Relaxed structures: TiTaSi2

Films of TiTaSi2 with (11-20) faces were cut to different thicknesses. Each has the bulk's composition, and bare surfaces. Indices refer to the conventional cell of the ordered crystal (R-3m). On the cubic axes of the simpler crystal in which Ti and Ta aren't told apart, (11-20) is of the type {110}. The in-plane lattice was held at the bulk's, and all atoms relaxed.

The (11-20) surface of TiTaSi2 (R-3m), 5.4 Å film, relaxed in PBE (GPAW):
12
Lattice="6.3061 0.0028 0 -2.0706 5.902 0 0 0 16.6094" pbc="T T F"
Si 1.097 1.468 6.302
Si 3.139 4.437 6.302
Ti -1.035 2.951 6.526
Ta 3.153 0.001 6.879
Ti 0 0 8.305
Si 4.337 1.627 8.305
Ta 2.118 2.952 8.305
Si -0.101 4.278 8.305
Ta 3.153 0.001 9.73
Ti -1.035 2.951 10.083
Si 1.097 1.468 10.308
Si 3.139 4.437 10.308

The (11-20) surface of TiTaSi2 (R-3m), 7.2 Å film, relaxed in PBE (GPAW):
16
Lattice="6.3061 0.0028 0 -2.0706 5.902 0 0 0 18.4142" pbc="T T F"
Si 1.106 1.43 6.226
Si 3.129 4.475 6.226
Ti -1.035 2.951 6.818
Ta 3.153 0.001 6.938
Ti 0 0 8.094
Ta 2.118 2.952 8.076
Si 4.253 1.503 8.537
Si -0.018 4.401 8.537
Si 1.018 1.45 9.877
Si 3.218 4.454 9.877
Ta 3.153 0.001 10.338
Ti -1.035 2.951 10.32
Ta 2.118 2.952 11.477
Ti 0 0 11.597
Si 4.164 1.524 12.188
Si 0.071 4.381 12.188
